Monoclinic Ag4PdCu3 from first principles

Ag4PdCu3 was derived from Pt5Cu3 (R-3m) by replacing 80% of the Pt by Ag in an ordered pattern, then replacing Pt by Pd.

VASP relaxed the cell in r2SCAN, with PBE PAW potentials (Cu, Pd, Ag), a 500 eV cutoff, Gaussian smearing of 0.1 eV. A copy was also relaxed with PBEsol (Quantum ESPRESSO) and the machine-learned potential SevenNet-0.

Computing times, on virtual CPUs of a shared Intel Xeon server
Method | k-points | One run
r2SCAN (VASP) | 9×9×9 | not given
PBEsol (Quantum ESPRESSO) | 9×9×9 | 5 min on 16 CPUs
SevenNet-0 | n/a | under 1 s on 1 CPU
One run is the wall time to compute the 8-atom cell from scratch, at fixed geometry with those k-points, plus any analysis of its bands, orbitals and charges, which differs between methods.

The density of states is a broadened average over interpolated bands, and can be 20% or more from the value at the Fermi level itself.

The crystal is monoclinic (C2/m). Its primitive cell in extended XYZ format, in Å:
8
Lattice="2.801 1.6172 4.4714 -2.7645 1.6235 4.4466 0.0238 -3.2059 4.4466" pbc="T T T"
Cu 0.018 1.62 4.459
Cu -1.37 -0.791 4.447
Cu 1.412 -0.794 4.459
Ag 0 0 0
Ag 0.03 0.017 6.682
Ag 0.012 -1.603 2.223
Ag -1.382 0.812 2.223
Pd 1.4 0.809 2.236

At 0 K, SevenNet-0 finds a vibration that is very soft or unstable. In r2SCAN it is unstable against its elements.

Property | Method and value
Formation energy (eV/atom) | r2SCAN gives 0.064, PBEsol gives 0.059, SevenNet-0 gives 0.057
Volume per atom (Å³) | r2SCAN gives 14.96, PBEsol gives 14.52, SevenNet-0 gives 15.54
Bulk modulus (GPa) | SevenNet-0 gives 104
Density of states at E_F (states/eV per atom) | r2SCAN gives 0.26, PBEsol gives 0.28

It has no band gap in r2SCAN.